Computed properties of RbBiTe2 (R-3m)

This crystal was modelled from RbBiS2 (R-3m) by replacing S by Te.

VASP relaxed the cell in PBEsol, with PBE PAW potentials (Rb_sv, Te, Bi_d), a 450 eV cutoff, Gaussian smearing of 0.02 eV. That geometry also served for the hybrid B3LYP (VASP). A copy was also relaxed with the machine-learned potential PET-OMat-S and rSCAN (VASP).

Computing times, on virtual CPUs of a shared Intel Xeon server
Method | k-points | One run
PBEsol (VASP) | 8×8×8 | 68 s on 1 CPU
rSCAN (VASP) | 8×8×8 | 3.7 min on 2 CPUs
B3LYP (VASP) | 4×4×4 | 2.8 min on 2 CPUs
PET-OMat-S | n/a | under 1 s on 1 CPU
One run is the wall time to compute the 4-atom cell from scratch, at fixed geometry with those k-points, plus any analysis of its bands, orbitals and charges, which differs between methods.

The B3LYP k-mesh misses a band edge, which was reached by a step of 0.17 eV along the PBEsol bands. Spin-orbit coupling is left out of the properties listed below, though the crystal holds Bi and Te.

The crystal is trigonal, R-3m (No. 166, hexagonal axes), with a = 4.538 Å, c = 25.435 Å. Its sites are Te 6c (0, 0, 0.2652); Rb 3b (0, 0, 1/2); Bi 3a (0, 0, 0). Rb has 6 Te at 3.62 Å; Bi has 6 Te at 3.14 Å.

Band gap (eV): PBEsol gives 1.03, B3LYP gives 2.04, rSCAN gives 1.32
Formation energy (eV/atom): PBEsol gives −0.597, PET-OMat-S gives −0.616, rSCAN gives −0.709
Volume per atom (Å³): PBEsol gives 37.80, PET-OMat-S gives 39.95, rSCAN gives 39.31
Bulk modulus (GPa): PBEsol gives 27, PET-OMat-S gives 24
Harmonic-mean electron mass (m_e): PBEsol gives 0.136
Harmonic-mean hole mass (m_e): PBEsol gives 0.80
Shear modulus (GPa): PBEsol gives 15, PET-OMat-S gives 14

In PBEsol the gap is indirect; the valence edge is mainly Te p; the conduction edge is mainly Bi p and Te s. Local-orbital vdW-DF2 in the program SIESTA disagrees on the volume per atom, giving 43.24 Å³.

At 0 K, PBEsol finds no imaginary vibration at the zone centre.